Monoclinic AuCr2FeO4 from first principles

The starting structure is that of PtCoO2 (R-3m), with Pt replaced by equal parts of Au and Fe and Co replaced by Cr in one ordered arrangement.

Method
We optimised the atoms and lattice with plane-wave PBE, keeping the symmetry. We then ran r2SCAN on the result. For comparison we relaxed it with the machine-learned potential MACE-MPA-0.

Computing times, on virtual CPUs of a shared Intel Xeon (Granite Rapids) server
Method | k-points | One run
PBE | 13×8×13 | 1.9 min on 12 CPUs
r2SCAN | 13×8×13 | 3.1 min on 16 CPUs
HSEsol | 7×4×7 | 3.4 min on 16 CPUs
MACE-MPA-0 | n/a | 1.2 s on 1 CPU
One run is the wall time to compute the 8-atom cell from scratch, at fixed geometry with those k-points, plus any analysis of its bands, orbitals and charges, which differs between methods.

The density of states is a broadened average over interpolated bands, and can be 20% or more from the value at the Fermi level itself. PBE often misses the gap of magnetic compounds like this one. The spins were started parallel, and another order may lie lower. The k-mesh alone can make changes of about 3% in the density of states, so its trend here is hardly resolved. A review of the runs doubts the density of states from PBE, as the average over energy may be far from the value at the Fermi level itself, and can even change the other way.

Structure
data_AuCr2FeO4
_symmetry_space_group_name_H-M 'C2/m'
_symmetry_Int_Tables_number 12
_cell_length_a 12.135
_cell_length_b 3.008
_cell_length_c 5.186
_cell_angle_alpha 90
_cell_angle_beta 98.16
_cell_angle_gamma 90
loop_
_atom_site_label
_atom_site_fract_x
_atom_site_fract_y
_atom_site_fract_z
O1 0.3282 0 0.4376
O2 0.1612 0 0.0499
Cr1 0.7472 0 0.2472
Fe1 0 0 0
Au1 0 0.5 0.5

Properties
Formation energy (eV/atom): PBE gives −1.271
Spin moment per atom (μB): PBE gives 1.13, r2SCAN gives 1.13
Volume per atom (Å³): PBE gives 11.71, MACE-MPA-0 gives 12.12
Bulk modulus (GPa): MACE-MPA-0 gives 145
Density of states at E_F (states/eV per atom): PBE gives 0.34, r2SCAN gives 0.13

It has no band gap in PBE, and the states at the Fermi level are mainly Fe d.

Stability
At 0 K, MACE-MPA-0 finds it unstable, with imaginary vibration in a supercell of 32 atoms (down to 60i cm⁻¹).